Crystal record: CaZrPt2Al (I-4m2)

CaZrPt2Al was built from CaScPt2Al (I-4m2) by replacing Sc by Zr.

r2SCAN: meta-GGA DFT (our DFT code), gave the structure
PBEsol: plane-wave DFT (our DFT code), relaxed for itself

Computing times, on virtual CPUs of a shared AMD EPYC server
Method | k-points | One run
r2SCAN (our DFT code) | 10×10×10 | 54 s on 1 CPU
PBEsol (our DFT code) | 10×10×10 | 33 s on 1 CPU
mBEEF (VASP) | 10×10×10 | not given
r2SCAN+SOC (VASP) | 10×10×10 | not given
HSE06 (our DFT code) | 8×8×8 | 52 s on 6 CPUs
One run is the wall time to compute the 5-atom cell from scratch, at fixed geometry with those k-points, plus any analysis of its bands, orbitals and charges, which differs between methods.

The plasma energy is the unscreened one, from the bands' slopes on the Fermi surface, which was sampled on a fine grid of its own, and not on the k-mesh. It is not the plasmon's energy, which is shifted by transitions between bands. Among metals that have been measured, Drude fits to optical data mostly come within 10% of such values for simple and noble metals. They are up to about 40% lower for transition metals and their compounds, and lower still for strongly correlated ones. The mean over directions is a root mean square. Spin-orbit coupling can matter with Pt: in tests on metals with 5d elements, it lowered the plasma energy by 5% typically and 17% at most. The resistivity is only the part that phonons cause in a perfect, ordered crystal, by the Boltzmann equation with harmonic phonons and no thermal expansion. In tests, half of 74 compounds measured 1.1 to 2 times r2SCAN's value, or 1.2 to 2.1 times PBEsol's, in part from their defects. A quarter measured more, carbides often several times as much, and a few about a third less than was computed. Spin-orbit coupling is left out, and can matter with Pt: in tests with Ta, W, Re, Ir and Pt, leaving it out put the resistivity 4 to 36% low. With a mean free path under about 3 nm a real metal's resistivity begins to saturate. That is left out, and may be why PBEsol puts titanium's and vanadium's about 25% high. Vanadium's is 60% high in r2SCAN, which makes its coupling too strong. The mean over directions is the inverse of the mean conductivity, and is near a polycrystal's value.

The crystal is tetragonal, I-4m2 (No. 119), with a = 4.231 Å, c = 11.646 Å. Its sites are Al 2d (1/2, 0, 1/4); Ca 2a (0, 0, 0); Zr 2c (0, 1/2, 1/4); Pt 4e (0, 0, 0.3866).

Property | r2SCAN | PBEsol
Formation energy (eV/atom) | −1.020 | −0.908
Volume per atom (Å³) | 20.84 | 20.44
Resistivity from phonons at 300 K (mean over directions), in μΩ cm | 65.9 | 56.6
Drude plasma energy (mean over directions), in eV | 3.67 | 3.57

It has no band gap in r2SCAN. It has none in HSE06 either.

At 0 K, r2SCAN finds no imaginary vibration in a supercell of 135 atoms.